Computed properties of K4In3GaS8 (P1)

K4In3GaS8 was built from AgInS2 (Pna21) by replacing Ag by K, then replacing 25% of the In by Ga in an ordered pattern.

The geometry is from r2SCAN (VASP, 450 eV cutoff). Single-point runs followed with the hybrid HSE06 (VASP). Values from PBEsol (GPAW) follow a separate relaxation.

Computing times, on virtual CPUs of a shared AMD EPYC server
Method | k-points | One run
r2SCAN (VASP) | 4×2×4 | not given
r2SCAN (GPAW) | 4×2×4 | 28 min on 8 CPUs
PBEsol (GPAW) | 4×2×4 | 3.5 min on 6 CPUs
HSEsol (VASP) | 2×1×2 | not given
HSE06 (VASP) | 2×1×2 | not given
One run is the wall time to compute the 16-atom cell from scratch, at fixed geometry with those k-points, plus any analysis of its bands, orbitals and charges, which differs between methods.

The formation energy's elemental references include the S8 molecule.

The crystal is triclinic, P1 (No. 1), with a = 6.501 Å, b = 6.506 Å, c = 10.548 Å, α = 90.0°, β = 90.0°, γ = 89.9°. Its sites are S (0.353, 0.985, 0.4083), (0.877, 0.014, 0.5725), (0.883, 0.511, 0.9138), (0.382, 0.480, 0.0901), (0.437, 0.922, 0.8350), (0.930, 0.079, 0.1798), (0.929, 0.603, 0.3385), (0.433, 0.420, 0.6621); K (0.952, 0.004, 0.8753), (0.454, 0.991, 0.1259), (0.451, 1/2, 0.3760), (0.952, 0.502, 0.6228); Ga (0.006, 0.943, 0.3745); In (0.501, 0.049, 0.6189), (0.507, 0.550, 0.8751), (0.005, 0.447, 0.1315).

Property | r2SCAN | HSE06 | PBEsol
Band gap (eV) | 2.70 | 3.27 | 2.18
Formation energy (eV/atom) | −1.141 | n/a | −0.957
Volume per atom (Å³) | 27.89 | n/a | 27.18
Harmonic-mean electron mass (m_e) | 0.362 | n/a | 0.324

In r2SCAN the gap is direct; the valence edge is mainly S p; the conduction edge is mainly In s, S p and S s.

At 0 K, the machine-learned potential MACE-MPA-0 finds no imaginary vibration in a supercell of 64 atoms.